Relaxed structures: NiCo3B2

In NiCo3B2, every Ni atom was replaced by Fe, Pd or Pt. Each began in the structure of NiCo3B2, and the atoms and the lattice relaxed within its symmetry.

FeCo3B2 (Fmm2), spin-polarized, relaxed in r2SCAN (VASP):
{"group": "Fmm2", "cell": {"a": 4.139, "b": 7.204, "c": 7.034}, "sites": [["B", "8b", 0.25, 0.25, 0.2468], ["Co", "4a", 0, 0, 0.6687], ["Co", "8c", 0, 0.1643, 0], ["Fe", "4a", 0, 0, 0.3377]]}

FeCo3B2 (Fmm2), spin-polarized, relaxed in PBEsol (VASP):
{"group": "Fmm2", "cell": {"a": 4.175, "b": 7.032, "c": 6.926}, "sites": [["B", "8b", 0.25, 0.25, 0.2487], ["Co", "4a", 0, 0, 0.6678], ["Co", "8c", 0, 0.1658, 0.0002], ["Fe", "4a", 0, 0, 0.3344]]}

PdCo3B2 (Fmm2), spin-polarized, relaxed in r2SCAN (VASP):
{"group": "Fmm2", "cell": {"a": 4.386, "b": 7.223, "c": 7.231}, "sites": [["B", "8b", 0.25, 0.25, 0.2566], ["Co", "4a", 0, 0, 0.3257], ["Co", "8c", 0, 0.1737, 0.9994], ["Pd", "4a", 0, 0, 0.6622]]}

PtCo3B2 (Fmm2), spin-polarized, relaxed in PBEsol (VASP):
{"group": "Fmm2", "cell": {"a": 4.332, "b": 7.171, "c": 7.214}, "sites": [["B", "8b", 0.25, 0.25, 0.2572], ["Co", "4a", 0, 0, 0.3271], ["Co", "8c", 0, 0.1685, 0.9985], ["Pt", "4a", 0, 0, 0.6614]]}

PtCo3B2 (Fmm2), held on the lattice of NiCo3B2, spin-polarized, relaxed in r2SCAN (VASP):
{"group": "Fmm2", "cell": {"a": 4.219, "b": 6.969, "c": 7.035}, "sites": [["B", "8b", 0.25, 0.25, 0.2575], ["Co", "4a", 0, 0, 0.3286], ["Co", "8c", 0, 0.1709, 0.9982], ["Pt", "4a", 0, 0, 0.6601]]}

PtCo3B2 (Fmm2), held on the lattice of NiCo3B2, spin-polarized, relaxed in PBEsol (VASP):
{"group": "Fmm2", "cell": {"a": 4.135, "b": 6.979, "c": 6.953}, "sites": [["B", "8b", 0.25, 0.25, 0.2423], ["Co", "4a", 0, 0, 0.6722], ["Co", "8c", 0, 0.166, 0.0009], ["Pt", "4a", 0, 0, 0.3413]]}
